Relaxed structures: In4AsSb3

One point defect at a time was put into In4AsSb3: Sb-on-As antisite; In-on-Sb antisite (site 1 of 2); In-on-Sb antisite (site 2 of 2). The perfect cell has 32 atoms. Its lattice was held, and the atoms relaxed.

In4AsSb3 (P-1), relaxed in PBEsol:
{"group": "P-1", "cell": {"a": 4.138, "b": 7.284, "c": 7.372, "alpha": 79.78, "beta": 73.73, "gamma": 89.28}, "sites": [["As", "1e", 0.5, 0.5, 0], ["In", "2i", 0.1171, 0.389, 0.7704], ["In", "2i", 0.3795, 0.1442, 0.2455], ["Sb", "1a", 0, 0, 0], ["Sb", "2i", 0.2508, 0.7489, 0.4908]]}

A neutral Sb-on-As antisite in In4AsSb3 (P-1), 32-atom cell, relaxed in PBEsol:
{"group": "P-1", "cell": {"a": 9.411, "b": 9.441, "c": 10.957, "alpha": 75.45, "beta": 66.3, "gamma": 72.1}, "sites": [["As", "1g", 0, 0.5, 0.5], ["As", "2i", 0.2505, 0.2497, 0.7497], ["In", "2i", 0.0247, 0.2296, 0.4144], ["In", "2i", 0.0719, 0.6573, 0.2345], ["In", "2i", 0.16, 0.0993, 0.0177], ["In", "2i", 0.2278, 0.5137, 0.8408], ["In", "2i", 0.2742, 0.9804, 0.6654], ["In", "2i", 0.3221, 0.4081, 0.4843], ["In", "2i", 0.4222, 0.8412, 0.2828], ["In", "2i", 0.468, 0.2857, 0.0914], ["Sb", "1d", 0.5, 0, 0], ["Sb", "2i", 0.0677, 0.9401, 0.3102], ["Sb", "2i", 0.1193, 0.3768, 0.1288], ["Sb", "2i", 0.1859, 0.8063, 0.9412], ["Sb", "2i", 0.3172, 0.6878, 0.5657], ["Sb", "2i", 0.375, 0.1273, 0.3775], ["Sb", "2i", 0.4277, 0.565, 0.1941]]}

A neutral Sb-on-As antisite in In4AsSb3 (P-1), 32-atom cell, relaxed in r2SCAN:
{"group": "P-1", "cell": {"a": 9.491, "b": 9.509, "c": 11.093, "alpha": 75.38, "beta": 66.05, "gamma": 72.05}, "sites": [["As", "1g", 0, 0.5, 0.5], ["As", "2i", 0.2502, 0.2503, 0.7492], ["In", "2i", 0.0258, 0.2299, 0.4128], ["In", "2i", 0.0733, 0.6561, 0.2348], ["In", "2i", 0.1603, 0.1, 0.0172], ["In", "2i", 0.2268, 0.5147, 0.84], ["In", "2i", 0.2746, 0.9803, 0.665], ["In", "2i", 0.3221, 0.4067, 0.4842], ["In", "2i", 0.4227, 0.8407, 0.2826], ["In", "2i", 0.47, 0.2856, 0.0912], ["Sb", "1d", 0.5, 0, 0], ["Sb", "2i", 0.0647, 0.9368, 0.3122], ["Sb", "2i", 0.1209, 0.3776, 0.1279], ["Sb", "2i", 0.1851, 0.8092, 0.9403], ["Sb", "2i", 0.3145, 0.6855, 0.5645], ["Sb", "2i", 0.3757, 0.1268, 0.3773], ["Sb", "2i", 0.4311, 0.5647, 0.193]]}

A neutral In-on-Sb antisite (site 1 of 2) in In4AsSb3 (P-1), 32-atom cell, relaxed in PBEsol:
{"group": "P-1", "cell": {"a": 9.411, "b": 9.441, "c": 10.957, "alpha": 75.45, "beta": 66.3, "gamma": 72.1}, "sites": [["As", "2i", 0.1329, 0.867, 0.6202], ["As", "2i", 0.3905, 0.6187, 0.871], ["In", "1a", 0, 0, 0], ["In", "2i", 0.0707, 0.7015, 0.8828], ["In", "2i", 0.1142, 0.1363, 0.6977], ["In", "2i", 0.1512, 0.5964, 0.5366], ["In", "2i", 0.1939, 0.0315, 0.3537], ["In", "2i", 0.2897, 0.4705, 0.1372], ["In", "2i", 0.3764, 0.8845, 0.958], ["In", "2i", 0.4119, 0.3474, 0.7857], ["In", "2i", 0.4545, 0.7781, 0.6049], ["Sb", "1h", 0.5, 0.5, 0.5], ["Sb", "2i", 0.0626, 0.4182, 0.8175], ["Sb", "2i", 0.1928, 0.3133, 0.4279], ["Sb", "2i", 0.2395, 0.7567, 0.2443], ["Sb", "2i", 0.2859, 0.1835, 0.0627], ["Sb", "2i", 0.4465, 0.0574, 0.6863]]}

A neutral In-on-Sb antisite (site 1 of 2) in In4AsSb3 (P-1), 32-atom cell, relaxed in r2SCAN:
{"group": "P-1", "cell": {"a": 9.491, "b": 9.509, "c": 11.093, "alpha": 75.38, "beta": 66.05, "gamma": 72.05}, "sites": [["As", "2i", 0.1331, 0.869, 0.6198], ["As", "2i", 0.3878, 0.6195, 0.872], ["In", "1a", 0, 0, 0], ["In", "2i", 0.0673, 0.7041, 0.8838], ["In", "2i", 0.111, 0.1406, 0.6959], ["In", "2i", 0.1511, 0.5976, 0.5367], ["In", "2i", 0.1947, 0.0324, 0.3534], ["In", "2i", 0.292, 0.4723, 0.1377], ["In", "2i", 0.3769, 0.8862, 0.9583], ["In", "2i", 0.4076, 0.3487, 0.7859], ["In", "2i", 0.4538, 0.7771, 0.6059], ["Sb", "1h", 0.5, 0.5, 0.5], ["Sb", "2i", 0.0607, 0.4239, 0.8171], ["Sb", "2i", 0.1916, 0.313, 0.4283], ["Sb", "2i", 0.243, 0.758, 0.2429], ["Sb", "2i", 0.2892, 0.1858, 0.0634], ["Sb", "2i", 0.4397, 0.0552, 0.6889]]}

A neutral In-on-Sb antisite (site 2 of 2) in In4AsSb3 (P-1), 32-atom cell, relaxed in PBEsol:
32
Lattice="7.0748 6.2057 -0.0555 5.773 -2.1167 7.1635 1.3061 -8.2312 -7.1127" pbc="T T T"
In 6.448 -4.104 -6.155
Sb 4.435 -6.138 -5.331
In 2.409 -4.067 -4.442
In 9.509 -2.03 -4.411
As 7.728 -4.111 -3.611
As 7.761 0.089 -3.617
In 6.037 -6.259 -2.85
In 6.052 -1.966 -2.833
Sb 10.958 -1.994 -1.83
Sb 3.952 -0.023 -1.805
In 4.058 -4.145 -1.702
In 8.987 -4.117 -1.053
In 8.875 -0.067 -1.018
In 1.892 -2.005 -0.911
Sb 7.028 -6.203 -0.024
Sb 14.122 -4.107 0.017
Sb 6.997 -2.152 0.01
Sb 7.079 2.064 -0.023
In 12.2 -2.048 1.004
In 5.138 -0.021 1.014
In 5.186 -4.208 1.234
Sb 10.181 -0.026 1.749
Sb 10.245 -4.169 1.819
Sb 3.169 -2.115 1.794
In 8.21 2.055 2.737
In 8.219 -2.153 2.775
As 6.454 -0.059 3.533
As 6.459 -4.178 3.685
In 4.648 -2.063 4.404
In 11.707 -0.03 4.359
Sb 9.693 2.052 5.312
In 7.704 -0.046 6.09

A neutral In-on-Sb antisite (site 2 of 2) in In4AsSb3 (P-1), 32-atom cell, relaxed in r2SCAN:
32
Lattice="7.1206 6.2747 -0.037 5.813 -2.1213 7.2202 1.3121 -8.3417 -7.1939" pbc="T T T"
In 6.484 -4.164 -6.215
Sb 4.49 -6.212 -5.362
In 2.417 -4.126 -4.523
In 9.564 -2.06 -4.452
As 7.78 -4.173 -3.645
As 7.808 0.085 -3.637
In 6.098 -6.364 -2.886
In 6.109 -1.977 -2.854
Sb 11 -2.022 -1.856
In 4.072 -4.182 -1.753
Sb 3.943 -0.042 -1.821
In 9.044 -4.173 -1.074
In 8.931 -0.077 -1.011
In 1.867 -2.002 -0.908
Sb 7.06 -6.262 -0.039
Sb 14.201 -4.145 0.018
Sb 7.062 -2.169 0.001
Sb 7.133 2.081 -0.021
In 12.271 -2.059 1.004
In 5.175 -0.028 1.014
In 5.233 -4.239 1.233
Sb 3.214 -2.137 1.797
Sb 10.277 -0.008 1.77
Sb 10.339 -4.21 1.859
In 8.287 -2.169 2.794
In 8.268 2.082 2.767
As 6.489 -0.063 3.566
As 6.506 -4.225 3.687
In 4.673 -2.091 4.439
In 11.785 -0.016 4.408
Sb 9.725 2.073 5.374
In 7.748 -0.038 6.151
